Relaxed structures: In2PO5

In In2PO5, one O atom in 20 (site 3 of 5) was replaced by N or F. All runs used one cell of 32 atoms, in which the atoms and the lattice relaxed.

In2PO5 (P-1), relaxed in PBE:
{"group": "P-1", "cell": {"a": 5.33, "b": 6.456, "c": 6.972, "alpha": 107.99, "beta": 109.15, "gamma": 95.77}, "sites": [["In", "2i", 0.1648, 0.6316, 0.2703], ["In", "2i", 0.4287, 0.2133, 0.9876], ["O", "2i", 0.0574, 0.937, 0.2264], ["O", "2i", 0.0778, 0.7333, 0.5612], ["O", "2i", 0.2445, 0.5137, 0.9668], ["O", "2i", 0.2857, 0.3245, 0.2872], ["O", "2i", 0.3999, 0.1967, 0.6076], ["P", "2i", 0.1661, 0.1817, 0.3964]]}

N substituting for O (site 3 of 5) in In2PO5 (P-1), 1 in 20, spin-polarized, relaxed in PBE:
32
Lattice="3.0811 -2.4323 6.0864 -2.9693 4.1391 6.0434 -4.6029 -6.4415 0.0264" pbc="T T T"
O -0.183 -1.004 1.385
N -3.825 -5.011 1.736
O -2.867 -2.139 2.401
P -0.083 0.24 2.362
O -1.543 0.707 2.653
O -0.704 -3.103 3.44
P -2.134 -2.579 3.694
O 0.616 -0.238 3.699
In -2.098 -5.772 4.371
O -2.95 -3.741 4.383
In -2.775 0.686 4.394
O -2.078 -1.401 4.72
O -0.555 -5.308 5.807
O -1.25 1.045 5.873
In -0.086 -1.014 5.951
In -5.597 -0.694 6.032
In 0.938 -3.755 6.182
O -3.987 0.701 6.242
O -3.231 -5.84 6.292
In -4.299 -3.935 6.251
O -2.39 -3.367 7.451
In -2.461 1.062 7.714
In -1.678 -5.523 7.771
O -1.6 -0.97 7.791
O -5.096 -4.586 8.469
P -2.381 -2.16 8.455
O -3.842 -1.72 8.667
O -2.884 -5.392 9.552
P -4.338 -4.956 9.784
O -1.643 -2.545 9.77
O -0.522 0.303 10.43
O -4.334 -3.744 10.775

F substituting for O (site 3 of 5) in In2PO5 (P-1), 1 in 20, relaxed in PBE:
32
Lattice="3.0695 -2.486 6.3229 -2.9591 4.0469 6.2093 -4.7817 -6.586 0.1256" pbc="T T T"
O -0.075 -0.95 1.462
F -4.233 -5.21 2.045
O -3.025 -2.401 2.556
P -0.191 0.073 2.589
O -1.621 0.539 2.799
O -0.74 -3.041 3.518
P -2.222 -2.74 3.845
O -4.138 -6.765 3.96
O -2.89 -3.971 4.556
In -2.793 0.578 4.611
In -2.168 -6.02 4.759
O -2.262 -1.55 4.863
In -5.392 -1.062 5.982
O -1.252 0.902 6.082
O -0.631 -5.713 6.241
In 0.837 -3.973 6.335
In -0.13 -1.04 6.287
In -4.567 -3.992 6.403
O -4.005 0.657 6.432
O -3.383 -5.932 6.599
O -2.539 -3.4 7.809
In -2.487 0.961 7.944
In -1.867 -5.417 8.036
O -1.746 -1.055 8.164
O -0.55 1.708 8.723
P -2.506 -2.237 8.853
O -3.954 -1.831 9.176
O -3.062 -5.676 9.793
P -4.522 -5.26 10.117
O -1.701 -2.654 10.13
O -0.449 0.132 10.725
O -4.474 -4.064 11.128
